Crystal record: Hf3W3CN5 (P3m1)

Hf3W3CN5 was built from Ti3Mo3CN5 (P3m1; itself made from TiN by substitution) by replacing Ti by Hf, then replacing Mo by W.

We optimised the atoms and lattice with plane-wave PBE in VASP, keeping the symmetry. For comparison we relaxed it with the machine-learned potential PET-OMat-S.

Computing times, on virtual CPUs of a shared server
Method | k-points | One run
PBE (VASP) | 11×11×2 | 3.5 min on 2 CPUs
revTPSS (VASP) | 11×11×2 | 4.4 min on 4 CPUs
PET-OMat-S | n/a | under 1 s on 1 CPU
One run is the wall time to compute the 12-atom cell from scratch, at fixed geometry with those k-points, plus any analysis of its bands, orbitals and charges, which differs between methods.

A machine-learned potential finds that this structure, once disturbed, distorts and gains at least 41 meV per atom. The formation energy's elemental references include diamond-cubic C. The density of states is a broadened average over interpolated bands, and can be 20% or more from the value at the Fermi level itself.

The crystal is trigonal (P3m1). Its primitive cell in extended XYZ format, in Å:
12
Lattice="3.1447 0 0 -1.5723 2.7234 0 0 0 15.4733" pbc="T T T"
C 1.572 0.908 1.367
N 0 0 3.96
N 0 1.816 6.401
N 1.572 0.908 9.018
N 0 0 11.624
N 0 1.816 14.135
Hf 0 0 0.05
Hf 0 0 7.662
Hf 0 1.816 10.356
W 0 1.816 2.485
W 1.572 0.908 5.189
W 1.572 0.908 12.858

At 0 K, PET-OMat-S finds it unstable, with imaginary vibration in a supercell of 48 atoms (down to 196i cm⁻¹).

Property | PBE | PET-OMat-S
Formation energy (eV/atom) | −0.740 | −0.796
Volume per atom (Å³) | 11.04 | 11.06
Bulk modulus (GPa) | n/a | 293
Density of states within 0.4 eV of E_F (states/eV per atom) | 0.42 | n/a

It has no band gap in PBE, and the states at the Fermi level are mainly W d.